Relaxed structures: TaS2

In TaS2, a fraction x of the Ta atoms was replaced by Nb. Every composition used one cell of 9 atoms with 3 of these sites, and the atoms and the lattice relaxed.

TaS2 (Cm), relaxed in r2SCAN+D3(BJ) (our DFT code):
{"group": "Cm", "cell": {"a": 5.747, "b": 3.318, "c": 6.405, "beta": 107.45}, "sites": [["S", "2a", 0.0817, 0.5, 0.7457], ["S", "2a", 0.2515, 0.5, 0.2539], ["Ta", "2a", 0, 0, 0.0001]]}

TaS2 (Cm), relaxed in rVV10 (our DFT code):
{"group": "Cm", "cell": {"a": 5.821, "b": 3.361, "c": 6.437, "beta": 107.57}, "sites": [["S", "2a", 0.0809, 0.5, 0.7429], ["S", "2a", 0.2523, 0.5, 0.2566], ["Ta", "2a", 0, 0, 0.0001]]}

TaS2 (Cm), relaxed in optPBE-vdW (VASP):
{"group": "Cm", "cell": {"a": 5.806, "b": 3.352, "c": 6.568, "beta": 107.15}, "sites": [["S", "2a", 0.083, 0.5, 0.7494], ["S", "2a", 0.2502, 0.5, 0.2502], ["Ta", "2a", 0, 0, 0]]}

TaS2 (Cm), relaxed in LDA (VASP):
{"group": "Cm", "cell": {"a": 5.673, "b": 3.275, "c": 6.215, "beta": 107.8}, "sites": [["S", "2a", 0.2454, 0, 0.7374], ["S", "2a", 0.4215, 0, 0.2632], ["Ta", "2a", 0.4999, 0.5, 0.9997]]}

TaS2 (Cm), relaxed in r2SCAN+D3(BJ)-ATM+SOC (our DFT code):
{"group": "Cm", "cell": {"a": 5.754, "b": 3.322, "c": 6.455, "beta": 107.33}, "sites": [["S", "2a", 0.0825, 0.5, 0.748], ["S", "2a", 0.2507, 0.5, 0.2516], ["Ta", "2a", 0, 0, 0]]}

TaS2 (Cm), relaxed in HSE06+D3(BJ) (our DFT code):
{"group": "Cm", "cell": {"a": 5.674, "b": 3.276, "c": 6.168, "beta": 107.88}, "sites": [["S", "2a", 0.0783, 0.5, 0.7353], ["S", "2a", 0.2548, 0.5, 0.2641], ["Ta", "2a", 0, 0, 0.0002]]}

Ta2NbS6 (Cm), relaxed in rVV10 (our DFT code):
{"group": "Cm", "cell": {"a": 5.829, "b": 10.096, "c": 6.428, "beta": 107.62}, "sites": [["Nb", "2a", 0.4999, 0.5, 0.9999], ["S", "2a", 0.2492, 0, 0.743], ["S", "2a", 0.4209, 0, 0.2575], ["S", "4b", 0.2467, 0.3325, 0.7431], ["S", "4b", 0.4184, 0.3325, 0.2575], ["Ta", "4b", 0.5, 0.1667, 0.9998]]}

Ta2NbS6 (Cm), relaxed in optPBE-vdW (VASP):
{"group": "Cm", "cell": {"a": 5.81, "b": 10.063, "c": 6.557, "beta": 107.23}, "sites": [["Nb", "2a", 0.5, 0.5, 0], ["S", "2a", 0.2508, 0, 0.7493], ["S", "2a", 0.4186, 0, 0.2511], ["S", "4b", 0.2489, 0.3327, 0.7493], ["S", "4b", 0.4166, 0.3327, 0.2511], ["Ta", "4b", 0.5, 0.1667, 0.9999]]}

Ta2NbS6 (Cm), relaxed in LDA (VASP):
{"group": "Cm", "cell": {"a": 5.683, "b": 9.843, "c": 6.186, "beta": 107.84}, "sites": [["Nb", "2a", 0.0002, 0, 0.0003], ["S", "2a", 0.0761, 0.5, 0.7352], ["S", "2a", 0.2524, 0.5, 0.2641], ["S", "4b", 0.0795, 0.1678, 0.7352], ["S", "4b", 0.2559, 0.1678, 0.2641], ["Ta", "4b", 0.0001, 0.3334, 0.0003]]}

Ta2NbS6 (Cm), relaxed in r2SCAN+D3(BJ)-ATM+SOC (our DFT code):
{"group": "Cm", "cell": {"a": 5.763, "b": 9.983, "c": 6.446, "beta": 107.38}, "sites": [["Nb", "2a", 0, 0, 0], ["S", "2a", 0.251, 0, 0.7479], ["S", "2a", 0.4196, 0, 0.2525], ["S", "4b", 0.2482, 0.3324, 0.748], ["S", "4b", 0.4167, 0.3324, 0.2525], ["Ta", "4b", 0.5, 0.1667, 0.9999]]}

Ta2NbS6 (Cm), relaxed in HSE06+D3(BJ) (our DFT code):
{"group": "Cm", "cell": {"a": 5.674, "b": 9.828, "c": 6.162, "beta": 107.92}, "sites": [["Nb", "2a", 0.0007, 0, 0.0002], ["S", "2a", 0.0778, 0.5, 0.735], ["S", "2a", 0.2547, 0.5, 0.2645], ["S", "4b", 0.0783, 0.1671, 0.735], ["S", "4b", 0.2551, 0.1671, 0.2644], ["Ta", "4b", 0.4997, 0.1663, 0.0002]]}

TaNb2S6 (Cm), relaxed in rVV10 (our DFT code):
{"group": "Cm", "cell": {"a": 5.836, "b": 10.108, "c": 6.417, "beta": 107.66}, "sites": [["Nb", "4b", 0.1667, 0.1667, 0.0002], ["S", "2a", 0.2489, 0, 0.742], ["S", "2a", 0.4208, 0, 0.2573], ["S", "4b", 0.2465, 0.3341, 0.742], ["S", "4b", 0.4184, 0.3341, 0.2574], ["Ta", "2a", 0.1667, 0.5, 0.0002]]}

TaNb2S6 (Cm), relaxed in optPBE-vdW (VASP):
{"group": "Cm", "cell": {"a": 5.814, "b": 10.069, "c": 6.541, "beta": 107.27}, "sites": [["Nb", "4b", 0.1666, 0.1667, 0.9999], ["S", "2a", 0.0828, 0, 0.2517], ["S", "2a", 0.4148, 0.5, 0.7488], ["S", "4b", 0.0847, 0.334, 0.2517], ["S", "4b", 0.4167, 0.166, 0.7488], ["Ta", "2a", 0.1667, 0.5, 0.9999]]}

TaNb2S6 (Cm), relaxed in HSE06+D3(BJ) (our DFT code):
{"group": "Cm", "cell": {"a": 5.674, "b": 9.828, "c": 6.15, "beta": 107.96}, "sites": [["Nb", "4b", 0.1668, 0.1667, 0.0003], ["S", "2a", 0.2452, 0, 0.7345], ["S", "2a", 0.4224, 0, 0.2648], ["S", "4b", 0.2443, 0.3336, 0.7345], ["S", "4b", 0.4216, 0.3336, 0.2648], ["Ta", "2a", 0.1668, 0.5, 0.0003]]}

TaNb2S6 (Cm), relaxed in LDA (SIESTA):
{"group": "Cm", "cell": {"a": 5.677, "b": 9.832, "c": 6.141, "beta": 107.91}, "sites": [["Nb", "4b", 0.1665, 0.1667, 0.9996], ["S", "2a", 0.087, 0, 0.2671], ["S", "2a", 0.4095, 0.5, 0.7338], ["S", "4b", 0.0898, 0.3343, 0.2671], ["S", "4b", 0.4124, 0.1657, 0.7338], ["Ta", "2a", 0.1666, 0.5, 0.9996]]}

NbS2 (Cm), relaxed in optPBE-vdW (VASP):
{"group": "Cm", "cell": {"a": 5.816, "b": 3.358, "c": 6.525, "beta": 107.34}, "sites": [["Nb", "2a", 0, 0, 0.0001], ["S", "2a", 0.0823, 0.5, 0.7477], ["S", "2a", 0.2508, 0.5, 0.2518]]}

NbS2 (Cm), relaxed in LDA (SIESTA):
{"group": "Cm", "cell": {"a": 5.685, "b": 3.282, "c": 6.131, "beta": 107.91}, "sites": [["Nb", "2a", 0.4998, 0.5, 0.9995], ["S", "2a", 0.2448, 0, 0.7332], ["S", "2a", 0.4222, 0, 0.2677]]}
